Relaxed structures: Si4GeC2Sn

The C and Ge atoms of Si4GeC2Sn were arranged in different patterns on the sites that they share. All patterns used one cell of 16 atoms with 6 of these sites, and the atoms and the lattice relaxed.

Si4GeC2Sn (Pm), Pm order with 71% unlike pairs, relaxed in PBEsol (GPAW):
{"group": "Pm", "cell": {"a": 6.014, "b": 3.395, "c": 6.354, "beta": 90.03}, "sites": [["C", "1a", 0.4879, 0, 0.1622], ["C", "1b", 0.0585, 0.5, 0.6603], ["Ge", "1a", 0.9346, 0, 0.7927], ["Si", "1a", 0.538, 0, 0.8602], ["Si", "1b", 0.3797, 0.5, 0.6594], ["Si", "1b", 0.5508, 0.5, 0.3137], ["Si", "1b", 0.9308, 0.5, 0.3944], ["Sn", "1a", 0.1197, 0, 0.1572]]}

Si4GeC2Sn (Pm), Pm order with 71% unlike pairs, relaxed in PBE (CP2K):
{"group": "Pm", "cell": {"a": 6.049, "b": 3.485, "c": 6.359, "beta": 90.31}, "sites": [["C", "1a", 0.4885, 0, 0.1624], ["C", "1b", 0.0591, 0.5, 0.659], ["Ge", "1a", 0.9344, 0, 0.7918], ["Si", "1a", 0.5355, 0, 0.8589], ["Si", "1b", 0.3806, 0.5, 0.6621], ["Si", "1b", 0.553, 0.5, 0.3135], ["Si", "1b", 0.934, 0.5, 0.391], ["Sn", "1a", 0.1149, 0, 0.1612]]}

Si4GeC2Sn (Cm), unstable to distortion according to a learned potential, relaxed in PBE (CP2K):
{"group": "Cm", "cell": {"a": 11.85, "b": 7.318, "c": 8.648, "beta": 133.21}, "sites": [["C", "2a", 0.1317, 0.5, 0.2257], ["C", "2a", 0.1756, 0, 0.8169], ["C", "4b", 0.1333, 0.3333, 0.3313], ["Ge", "2a", 0.1636, 0.5, 0.8434], ["Ge", "2a", 0.1796, 0, 0.2802], ["Si", "2a", 0.2867, 0, 0.1183], ["Si", "2a", 0.303, 0.5, 0.2059], ["Si", "4b", 0.0546, 0.2158, 0.653], ["Si", "4b", 0.3278, 0.2694, 0.5884], ["Si", "4b", 0.4692, 0.235, 0.3162], ["Sn", "2a", 0.3868, 0, 0.8476], ["Sn", "2a", 0.4036, 0.5, 0.8845]]}

Si4GeC2Sn (Pm), Pm order with 57% unlike pairs, relaxed in PBEsol (GPAW):
{"group": "Pm", "cell": {"a": 5.966, "b": 3.478, "c": 6.308, "beta": 91.08}, "sites": [["C", "1a", 0.4684, 0, 0.858], ["C", "1a", 0.918, 0, 0.1569], ["Ge", "1b", 0.035, 0.5, 0.2908], ["Si", "1a", 0.5962, 0, 0.1428], ["Si", "1b", 0.4405, 0.5, 0.3384], ["Si", "1b", 0.5336, 0.5, 0.7135], ["Si", "1b", 0.9095, 0.5, 0.6384], ["Sn", "1a", 0.0988, 0, 0.8612]]}

Si4GeC2Sn (Pm), Pm order with 57% unlike pairs, relaxed in PBE (CP2K):
{"group": "Pm", "cell": {"a": 6.015, "b": 3.542, "c": 6.346, "beta": 91.0}, "sites": [["C", "1a", 0.4705, 0, 0.8561], ["C", "1a", 0.915, 0, 0.1603], ["Ge", "1b", 0.0343, 0.5, 0.2949], ["Si", "1a", 0.5943, 0, 0.1421], ["Si", "1b", 0.441, 0.5, 0.3344], ["Si", "1b", 0.5367, 0.5, 0.71], ["Si", "1b", 0.9122, 0.5, 0.6424], ["Sn", "1a", 0.096, 0, 0.8599]]}
